Relaxed structures: CaNi2

One point defect at a time was put into CaNi2: Ni vacancy; Ca-on-Ni antisite. The perfect cell has 24 atoms. Its lattice was held, and the atoms relaxed.

A neutral Ni vacancy in CaNi2 (Fd-3m), 24-atom cell, relaxed in PBEsol (VASP):
{"group": "R-3m", "cell": {"a": 9.999, "c": 12.247}, "sites": [["Ca", "6c", 0, 0, 0.378], ["Ca", "18h", 0.0055, 0.5028, 0.6254], ["Ni", "9e", 0, 0.5, 0], ["Ni", "18g", 0, 0.2527, 0.5], ["Ni", "18h", 0.0824, 0.1649, 0.1759]]}

A neutral Ca-on-Ni antisite in CaNi2 (Fd-3m), 24-atom cell, relaxed in PBEsol (VASP):
{"group": "R-3m", "cell": {"a": 9.999, "c": 12.247}, "sites": [["Ca", "3a", 0, 0, 0], ["Ca", "6c", 0, 0, 0.3808], ["Ca", "18h", 0.0146, 0.5073, 0.376], ["Ni", "9e", 0, 0.5, 0], ["Ni", "18g", 0, 0.2515, 0.5], ["Ni", "18h", 0.0865, 0.1731, 0.1748]]}
